Relaxed structures: Hf2TiNbN4

In Hf2TiNbN4, one Hf atom in 8 (site 2 of 2) was replaced by Zr, Ta or Bi. All runs used one cell of 32 atoms, in which the atoms and the lattice relaxed.

Hf2TiNbN4 (P2/m), relaxed in PBE (VASP):
{"group": "P2/m", "cell": {"a": 5.407, "b": 3.154, "c": 5.468, "beta": 109.57}, "sites": [["Hf", "1a", 0, 0, 0], ["Hf", "1f", 0, 0.5, 0.5], ["N", "2m", 0.2488, 0, 0.7433], ["N", "2n", 0.2524, 0.5, 0.2562], ["Nb", "1e", 0.5, 0.5, 0], ["Ti", "1g", 0.5, 0, 0.5]]}

Hf2TiNbN4 (P2/m), relaxed in r2SCAN (VASP):
{"group": "P2/m", "cell": {"a": 5.402, "b": 3.148, "c": 5.463, "beta": 109.5}, "sites": [["Hf", "1a", 0, 0, 0], ["Hf", "1f", 0, 0.5, 0.5], ["N", "2m", 0.2438, 0, 0.7393], ["N", "2n", 0.2486, 0.5, 0.257], ["Nb", "1e", 0.5, 0.5, 0], ["Ti", "1g", 0.5, 0, 0.5]]}

Zr substituting for Hf (site 2 of 2) in Hf2TiNbN4 (P2/m), 1 in 8, relaxed in PBE (VASP):
{"group": "C2/m", "cell": {"a": 12.548, "b": 6.315, "c": 8.891, "beta": 90.64}, "sites": [["Hf", "2d", 0, 0.5, 0.5], ["Hf", "4i", 0.2499, 0, 0], ["Hf", "8j", 0.1246, 0.2497, 0.2504], ["N", "4i", 0.0022, 0, 0.751], ["N", "4i", 0.0023, 0.5, 0.7482], ["N", "4i", 0.2478, 0.5, 0.7517], ["N", "4i", 0.2482, 0, 0.7521], ["N", "8j", 0.1248, 0.2545, 0.5027], ["N", "8j", 0.127, 0.2501, 0.9974], ["Nb", "2a", 0, 0, 0], ["Nb", "2b", 0, 0.5, 0], ["Nb", "4i", 0.2481, 0, 0.5008], ["Ti", "8j", 0.1246, 0.2487, 0.7494], ["Zr", "2c", 0, 0, 0.5]]}

Ta substituting for Hf (site 2 of 2) in Hf2TiNbN4 (P2/m), 1 in 8, relaxed in PBE (VASP):
{"group": "C2/m", "cell": {"a": 12.524, "b": 6.294, "c": 8.866, "beta": 90.67}, "sites": [["Hf", "2d", 0, 0.5, 0.5], ["Hf", "4i", 0.249, 0, 0.0001], ["Hf", "8j", 0.1244, 0.2491, 0.2514], ["N", "4i", 0.0028, 0.5, 0.7483], ["N", "4i", 0.0028, 0, 0.7471], ["N", "4i", 0.2473, 0.5, 0.7511], ["N", "4i", 0.2484, 0, 0.7526], ["N", "8j", 0.1232, 0.2516, 0.5033], ["N", "8j", 0.1269, 0.2515, 0.9973], ["Nb", "2a", 0, 0, 0], ["Nb", "2b", 0, 0.5, 0], ["Nb", "4i", 0.2457, 0, 0.5016], ["Ta", "2c", 0, 0, 0.5], ["Ti", "8j", 0.1248, 0.2464, 0.7478]]}

Bi substituting for Hf (site 2 of 2) in Hf2TiNbN4 (P2/m), 1 in 8, relaxed in PBE (VASP):
{"group": "C2/m", "cell": {"a": 12.662, "b": 6.372, "c": 8.962, "beta": 90.62}, "sites": [["Bi", "2c", 0, 0, 0.5], ["Hf", "2d", 0, 0.5, 0.5], ["Hf", "4i", 0.2495, 0, 0.9989], ["Hf", "8j", 0.1276, 0.2517, 0.2476], ["N", "4i", 0.0004, 0, 0.7617], ["N", "4i", 0.0006, 0.5, 0.7478], ["N", "4i", 0.2457, 0, 0.7502], ["N", "4i", 0.2495, 0.5, 0.7536], ["N", "8j", 0.1265, 0.2492, 0.9974], ["N", "8j", 0.1285, 0.2667, 0.5019], ["Nb", "2a", 0, 0, 0], ["Nb", "2b", 0, 0.5, 0], ["Nb", "4i", 0.2484, 0, 0.4975], ["Ti", "8j", 0.1279, 0.2623, 0.754]]}

Bi substituting for Hf (site 2 of 2) in Hf2TiNbN4 (P2/m), 1 in 8, relaxed in r2SCAN (VASP):
{"group": "C2/m", "cell": {"a": 12.659, "b": 6.367, "c": 8.947, "beta": 90.65}, "sites": [["Bi", "2c", 0, 0, 0.5], ["Hf", "2d", 0, 0.5, 0.5], ["Hf", "4i", 0.2485, 0, 0.9985], ["Hf", "8j", 0.1279, 0.2518, 0.2482], ["N", "4i", 0.0006, 0.5, 0.2547], ["N", "4i", 0.0014, 0, 0.2394], ["N", "4i", 0.2464, 0, 0.7518], ["N", "4i", 0.2492, 0, 0.2433], ["N", "8j", 0.1265, 0.2666, 0.5013], ["N", "8j", 0.1288, 0.2503, 0.9978], ["Nb", "2a", 0, 0, 0], ["Nb", "2b", 0, 0.5, 0], ["Nb", "4i", 0.2486, 0, 0.4952], ["Ti", "8j", 0.1281, 0.2658, 0.753]]}
